Relaxed structures: Ta3AlC2

A uniaxial stress strained Ta3AlC2 along [0001]. Positive strain is tensile. The atoms and the rest of the lattice relaxed, so that the only stress is the imposed one.

Ta3AlC2 (P63/mmc), -1% uniaxial strain along [0001], relaxed in r2SCAN (VASP):
{"group": "P6_3/mmc", "cell": {"a": 3.098, "c": 19.006}, "sites": [["Al", "2b", 0, 0, 0.25], ["C", "4f", "1/3", "2/3", 0.5686], ["Ta", "2a", 0, 0, 0], ["Ta", "4f", "1/3", "2/3", 0.1348]]}

Ta3AlC2 (P63/mmc), -1% uniaxial strain along [0001], relaxed in PBEsol (GPAW):
{"group": "P6_3/mmc", "cell": {"a": 3.086, "c": 18.928}, "sites": [["Al", "2b", 0, 0, 0.25], ["C", "4f", "1/3", "2/3", 0.5686], ["Ta", "2a", 0, 0, 0], ["Ta", "4f", "1/3", "2/3", 0.1344]]}

Ta3AlC2 (P63/mmc), +1% uniaxial strain along [0001], relaxed in r2SCAN (VASP):
{"group": "P6_3/mmc", "cell": {"a": 3.084, "c": 19.39}, "sites": [["Al", "2b", 0, 0, 0.25], ["C", "4f", "1/3", "2/3", 0.568], ["Ta", "2a", 0, 0, 0], ["Ta", "4f", "1/3", "2/3", 0.134]]}

Ta3AlC2 (P63/mmc), +1% uniaxial strain along [0001], relaxed in PBEsol (GPAW):
{"group": "P6_3/mmc", "cell": {"a": 3.071, "c": 19.311}, "sites": [["Al", "2b", 0, 0, 0.25], ["C", "4f", "1/3", "2/3", 0.5681], ["Ta", "2a", 0, 0, 0], ["Ta", "4f", "1/3", "2/3", 0.1336]]}

Ta3AlC2 (P63/mmc), +2% uniaxial strain along [0001], relaxed in r2SCAN (VASP):
{"group": "P6_3/mmc", "cell": {"a": 3.077, "c": 19.582}, "sites": [["Al", "2b", 0, 0, 0.25], ["C", "4f", "1/3", "2/3", 0.5678], ["Ta", "2a", 0, 0, 0], ["Ta", "4f", "1/3", "2/3", 0.1335]]}

Ta3AlC2 (P63/mmc), +2% uniaxial strain along [0001], relaxed in PBEsol (GPAW):
{"group": "P6_3/mmc", "cell": {"a": 3.064, "c": 19.502}, "sites": [["Al", "2b", 0, 0, 0.25], ["C", "4f", "1/3", "2/3", 0.5679], ["Ta", "2a", 0, 0, 0], ["Ta", "4f", "1/3", "2/3", 0.1332]]}

Ta3AlC2 (P63/mmc), +2% uniaxial strain along [0001], other dimensions held, relaxed in r2SCAN (VASP):
{"group": "P6_3/mmc", "cell": {"a": 3.091, "c": 19.582}, "sites": [["Al", "2b", 0, 0, 0.25], ["C", "4f", "1/3", "2/3", 0.5677], ["Ta", "2a", 0, 0, 0], ["Ta", "4f", "1/3", "2/3", 0.1333]]}

Ta3AlC2 (P63/mmc), +2% uniaxial strain along [0001], other dimensions held, relaxed in PBEsol (GPAW):
{"group": "P6_3/mmc", "cell": {"a": 3.078, "c": 19.502}, "sites": [["Al", "2b", 0, 0, 0.25], ["C", "4f", "1/3", "2/3", 0.5678], ["Ta", "2a", 0, 0, 0], ["Ta", "4f", "1/3", "2/3", 0.133]]}
